Relaxed structures from a DFT study of interstitial Zn in GaAs (F-43m)

They can include metastable forms, forms that only their symmetry keeps from distorting, and reference structures, such as a clean host or a free molecule. Many lattices were held, and may come from another functional.

A supercell with the defect (32 As, 32 Ga and 1 Zn atoms, charge +2), relaxed in r2SCAN:
65
Lattice="0 11.3437 0 -11.3437 0 0 0 0 11.3437" pbc="T T T"
Ga -5.673 -0.001 0
Ga -8.5 2.844 0.01
Ga -5.673 5.671 0.009
Ga -0.001 5.671 0
Ga -2.846 8.498 0.01
Ga -0.001 -0.001 0.094
Ga -2.912 2.911 0.076
Ga -8.433 8.431 0.077
As -9.909 1.435 1.43
As -4.264 1.406 1.428
As -7.087 4.257 1.421
As -1.406 4.264 1.428
As -9.938 7.08 1.428
As -4.257 7.087 1.421
As -7.079 9.938 1.428
As -1.435 9.909 1.43
Ga -8.51 -0.001 2.837
Ga -2.835 -0.001 2.837
Ga -5.673 2.844 2.837
Ga -0.001 2.834 2.837
Ga -8.5 5.671 2.837
Ga -2.845 5.671 2.837
Ga -5.673 8.498 2.837
Ga -0.001 8.508 2.837
As -7.079 1.406 4.243
As -1.435 1.435 4.241
As -9.938 4.264 4.243
As -1.406 7.08 4.243
As -9.909 9.909 4.241
As -4.264 9.938 4.243
As -4.257 4.257 4.251
As -7.087 7.087 4.251
Ga -0.001 -0.001 5.579
Ga -8.433 2.911 5.597
Ga -2.912 8.431 5.597
Ga -5.673 -0.001 5.674
Ga -2.846 2.844 5.664
Ga -5.673 5.671 5.664
Ga -0.001 5.671 5.674
Ga -8.5 8.498 5.664
As -9.896 1.448 7.06
As -4.266 1.435 7.072
As -7.079 4.264 7.102
As -1.435 4.267 7.072
As -9.908 7.077 7.072
As -4.264 7.08 7.102
As -7.077 9.909 7.073
As -1.447 9.896 7.06
Ga -8.415 -0.001 8.508
Ga -2.93 -0.001 8.509
Zn 0 -0.001 8.508
Ga -5.673 2.834 8.509
Ga -0.001 2.929 8.508
Ga -8.51 5.671 8.509
Ga -2.836 5.671 8.509
Ga -0.001 8.412 8.509
Ga -5.673 8.508 8.509
As -7.077 1.435 9.943
As -9.908 4.267 9.943
As -4.264 4.264 9.913
As -7.079 7.08 9.914
As -1.435 7.077 9.943
As -4.266 9.909 9.943
As -1.447 1.448 9.955
As -9.896 9.896 9.955

A supercell with the defect (108 As, 108 Ga and 1 Zn atoms, charge +2), relaxed in r2SCAN:
217
Lattice="0 17.0155 0 -17.0155 0 0 0 0 17.0155" pbc="T T T"
Ga -5.695 0.001 0.005
Ga -14.168 2.847 0.01
Ga -8.51 2.841 0.005
Ga -11.339 5.676 0.001
Ga -5.684 5.683 0.009
Ga -0.003 5.693 0.004
Ga -14.175 8.506 0.005
Ga -8.508 8.507 0.003
Ga -2.841 8.508 0.005
Ga -11.333 11.332 0.009
Ga -5.677 11.339 0.003
Ga 0.001 11.321 0.005
Ga -8.507 14.174 0.005
Ga -2.849 14.167 0.013
Ga -11.323 17.013 0.004
Ga -0.001 -0.001 0.104
Ga -2.921 2.918 0.085
Ga -14.098 14.095 0.085
As -15.579 1.437 1.44
As -9.922 1.42 1.423
As -4.27 1.403 1.434
As -12.755 4.26 1.424
As -7.093 4.256 1.421
As -1.406 4.268 1.433
As -15.595 7.093 1.423
As -9.925 7.09 1.42
As -4.257 7.091 1.421
As -12.76 9.922 1.421
As -7.092 9.923 1.421
As -1.422 9.92 1.425
As -15.612 12.745 1.434
As -9.924 12.758 1.421
As -4.262 12.754 1.426
As -12.747 15.609 1.433
As -7.095 15.593 1.425
As -1.438 15.577 1.441
Ga -8.508 0 2.84
Ga -11.339 2.838 2.839
Ga -5.684 2.845 2.848
Ga -14.177 5.676 2.839
Ga -8.509 5.676 2.839
Ga -2.845 5.683 2.848
Ga -11.34 8.507 2.839
Ga -5.676 8.509 2.84
Ga 0 8.507 2.84
Ga -14.171 11.332 2.848
Ga -8.507 11.34 2.84
Ga -2.839 11.339 2.841
Ga -11.333 14.171 2.848
Ga -5.677 14.177 2.841
Ga -2.841 0.001 2.859
Ga -0.002 2.841 2.857
Ga 0.001 14.174 2.859
Ga -14.175 17.013 2.857
As -12.756 1.421 4.257
As -7.093 1.416 4.258
As -1.42 1.419 4.261
As -15.595 4.259 4.257
As -9.925 4.255 4.254
As -4.257 4.256 4.257
As -12.76 7.091 4.254
As -7.091 7.09 4.255
As -1.418 7.092 4.257
As -15.599 9.922 4.258
As -9.925 9.924 4.255
As -4.257 9.923 4.256
As -12.76 12.759 4.257
As -7.092 12.759 4.256
As -1.422 12.755 4.259
As -15.596 15.595 4.261
As -9.923 15.598 4.257
As -4.26 15.593 4.259
Ga -11.339 0.001 5.671
Ga -5.676 0 5.673
Ga 0 0 5.672
Ga -14.174 2.842 5.669
Ga -8.507 2.841 5.671
Ga -2.841 2.841 5.674
Ga -11.339 5.676 5.669
Ga -5.675 5.676 5.673
Ga 0.001 5.676 5.671
Ga -14.175 8.508 5.671
Ga -8.507 8.508 5.671
Ga -2.839 8.507 5.672
Ga -11.34 11.341 5.673
Ga -5.676 11.34 5.671
Ga 0 11.339 5.673
Ga -14.175 14.175 5.674
Ga -8.508 14.176 5.672
Ga -2.841 14.174 5.671
As -15.595 1.42 7.081
As -9.922 1.417 7.086
As -4.259 1.42 7.086
As -12.758 4.257 7.086
As -7.09 4.255 7.089
As -1.421 4.259 7.086
As -15.598 7.093 7.086
As -9.925 7.091 7.089
As -4.256 7.09 7.089
As -12.76 9.925 7.089
As -7.091 9.924 7.089
As -1.418 9.922 7.087
As -15.595 12.756 7.086
As -9.925 12.76 7.089
As -4.257 12.758 7.088
As -12.756 15.595 7.086
As -7.093 15.598 7.087
As -1.42 15.596 7.082
Ga -14.174 0.004 8.486
Ga -8.507 0.001 8.503
Ga -17.012 2.842 8.486
Ga -11.33 2.847 8.494
Ga -5.675 2.838 8.504
Ga -14.169 5.685 8.494
Ga -8.505 5.676 8.503
Ga -2.837 5.676 8.503
Ga -11.339 8.51 8.503
Ga -5.675 8.507 8.504
Ga 0.001 8.508 8.503
Ga -14.177 11.34 8.504
Ga -8.509 11.341 8.504
Ga -2.845 11.332 8.497
Ga -11.339 14.178 8.503
Ga -5.684 14.171 8.497
Ga -0.003 14.175 8.487
Ga -2.84 17.013 8.487
As -12.746 1.407 9.91
As -7.093 1.421 9.92
As -1.436 1.437 9.903
As -15.608 4.27 9.91
As -9.922 4.257 9.923
As -4.26 4.26 9.92
As -12.758 7.094 9.923
As -7.09 7.091 9.924
As -1.421 7.094 9.92
As -15.595 9.922 9.92
As -9.925 9.925 9.924
As -4.257 9.922 9.924
As -1.406 12.747 9.911
As -12.755 12.756 9.92
As -7.093 12.759 9.924
As -15.578 15.58 9.903
As -9.922 15.595 9.92
As -4.269 15.609 9.911
Ga 0 0 11.241
Ga -11.322 0.004 11.338
Ga -8.505 2.842 11.338
Ga -2.846 2.847 11.332
Ga -14.095 2.92 11.26
Ga -17.012 5.694 11.338
Ga -11.33 5.685 11.333
Ga -5.675 5.676 11.341
Ga -14.174 8.511 11.338
Ga -8.507 8.508 11.339
Ga -2.841 8.506 11.339
Ga -11.339 11.34 11.341
Ga -5.684 11.332 11.335
Ga -0.002 11.323 11.339
Ga -2.92 14.095 11.262
Ga -14.168 14.169 11.332
Ga -8.51 14.175 11.339
Ga -5.693 17.013 11.339
As -15.566 1.449 12.73
As -4.276 1.437 12.743
As -1.436 4.277 12.742
As -15.579 12.74 12.743
As -12.739 15.58 12.742
As -1.449 15.567 12.731
As -9.917 1.42 12.759
As -12.746 4.27 12.773
As -7.093 4.259 12.759
As -15.595 7.098 12.759
As -9.922 7.093 12.762
As -4.259 7.093 12.759
As -12.756 9.922 12.759
As -7.093 9.922 12.763
As -1.42 9.918 12.76
As -4.27 12.745 12.776
As -9.922 12.756 12.759
As -7.097 15.595 12.76
Ga -14.077 0 14.18
Ga -8.508 0 14.179
Ga -2.94 -0.001 14.18
Zn -0.001 0 14.181
Ga -11.321 2.842 14.176
Ga -5.693 2.841 14.182
Ga 0 2.939 14.179
Ga -14.174 5.694 14.176
Ga -8.507 5.676 14.179
Ga -2.84 5.693 14.182
Ga -11.339 8.508 14.179
Ga -5.676 8.507 14.18
Ga 0 8.508 14.179
Ga -14.175 11.323 14.182
Ga -8.508 11.34 14.18
Ga -2.841 11.321 14.178
Ga -0.001 14.076 14.18
Ga -11.323 14.175 14.182
Ga -5.694 14.174 14.178
As -12.739 1.437 15.615
As -7.097 1.419 15.6
As -1.449 1.448 15.628
As -15.578 4.277 15.615
As -9.922 4.259 15.6
As -4.269 4.268 15.586
As -12.756 7.094 15.6
As -7.093 7.092 15.598
As -1.42 7.097 15.599
As -15.596 9.918 15.6
As -9.923 9.922 15.598
As -4.26 9.92 15.602
As -12.747 12.747 15.586
As -1.438 12.738 15.618
As -7.095 12.755 15.602
As -15.567 15.567 15.628
As -9.918 15.596 15.599
As -4.277 15.577 15.618

A supercell with the defect (32 As, 32 Ga and 1 Zn atoms, charge +2), relaxed in HSE06 with r2SCAN's correction to the forces for the k-mesh:
65
Lattice="0 11.3332 0 -11.3332 0 0 0 0 11.3332" pbc="T T T"
Ga -5.667 0 -0.001
Ga -8.492 2.841 0.009
Ga -5.667 5.666 0.009
Ga 0 5.666 -0.001
Ga -2.843 8.491 0.009
Ga -0.001 -0.001 0.093
Ga -2.911 2.911 0.078
Ga -8.422 8.422 0.078
As -9.9 1.433 1.429
As -4.26 1.405 1.427
As -7.081 4.253 1.42
As -1.404 4.261 1.428
As -9.929 7.073 1.427
As -4.253 7.081 1.419
As -7.072 9.929 1.428
As -1.434 9.9 1.429
Ga -8.503 -0.001 2.834
Ga -2.832 0 2.834
Ga -5.667 2.841 2.834
Ga -0.001 2.83 2.834
Ga -8.492 5.666 2.834
Ga -2.843 5.666 2.834
Ga -5.667 8.491 2.834
Ga 0 8.501 2.834
As -7.072 1.404 4.239
As -1.434 1.433 4.238
As -9.929 4.261 4.239
As -4.253 4.253 4.247
As -7.081 7.08 4.247
As -1.404 7.073 4.239
As -9.9 9.9 4.238
As -4.261 9.929 4.239
Ga 0 0 5.576
Ga -8.422 2.911 5.589
Ga -2.911 8.422 5.589
Ga -5.668 -0.001 5.669
Ga -2.843 2.841 5.658
Ga -5.667 5.666 5.659
Ga -0.001 5.666 5.669
Ga -8.492 8.49 5.659
As -9.883 1.45 7.05
As -4.262 1.433 7.067
As -7.072 4.261 7.096
As -1.434 4.262 7.067
As -9.9 7.071 7.066
As -4.26 7.073 7.095
As -7.072 9.9 7.067
As -1.449 9.884 7.052
Ga -8.409 0 8.5
Ga -2.926 -0.001 8.501
Zn 0 0 8.501
Ga -5.668 2.831 8.501
Ga 0 2.924 8.5
Ga -8.502 5.666 8.501
Ga -2.832 5.666 8.5
Ga -0.001 8.406 8.501
Ga -5.667 8.501 8.5
As -7.072 1.433 9.933
As -1.449 1.449 9.949
As -9.9 4.262 9.933
As -4.261 4.261 9.904
As -7.072 7.072 9.904
As -1.434 7.071 9.933
As -9.885 9.883 9.949
As -4.262 9.9 9.933

A supercell with the defect (32 As, 32 Ga and 1 Zn atoms, charge +2), relaxed in PBEsol with r2SCAN's correction to the forces for the k-mesh:
65
Lattice="0 11.3667 0 -11.3667 0 0 0 0 11.3667" pbc="T T T"
Ga -8.516 2.851 0.01
Ga -5.684 5.682 0.009
Ga -2.852 8.514 0.011
Ga -0.001 -0.001 0.084
Ga -2.921 2.918 0.08
Ga -8.448 8.445 0.08
As -9.929 1.438 1.43
As -4.274 1.405 1.432
As -7.101 4.266 1.424
As -1.407 4.274 1.432
As -9.962 7.093 1.432
As -4.267 7.1 1.425
As -1.438 9.929 1.431
As -7.093 9.96 1.432
Ga -8.53 -0.001 2.842
Ga -2.838 -0.001 2.843
Ga -5.684 2.85 2.842
Ga -0.001 2.836 2.842
Ga -8.517 5.683 2.842
Ga -2.851 5.683 2.843
Ga -5.684 8.516 2.843
Ga -0.001 8.529 2.843
As -7.093 1.406 4.251
As -1.438 1.438 4.252
As -9.961 4.274 4.251
As -4.266 4.266 4.259
As -7.101 7.101 4.259
As -1.407 7.093 4.251
As -9.928 9.929 4.252
As -4.274 9.96 4.251
Ga 0 0 5.6
Ga -8.447 2.92 5.605
Ga -2.921 8.446 5.607
Ga -5.683 -0.001 5.688
Ga -2.852 2.851 5.674
Ga -5.684 5.683 5.675
Ga -0.001 5.683 5.688
Ga -8.516 8.515 5.674
As -4.272 1.438 7.087
As -9.914 1.453 7.072
As -7.093 4.274 7.119
As -1.438 4.273 7.086
As -9.928 7.094 7.087
As -4.274 7.093 7.12
As -7.094 9.929 7.087
As -1.452 9.914 7.072
Ga -8.441 0 8.525
Ga -2.925 -0.001 8.526
Zn 0 -0.001 8.526
Ga -5.683 2.836 8.526
Ga -0.001 2.926 8.525
Ga -8.53 5.683 8.526
Ga -2.838 5.682 8.526
Ga 0 8.44 8.526
Ga -5.684 8.529 8.526
As -4.274 4.274 9.932
As -7.093 7.093 9.932
As -7.094 1.438 9.963
As -1.452 1.454 9.977
As -9.928 4.273 9.963
As -1.438 7.094 9.963
As -9.913 9.913 9.977
As -4.272 9.929 9.963
Ga -0.001 5.682 11.363
Ga -5.684 11.365 11.362
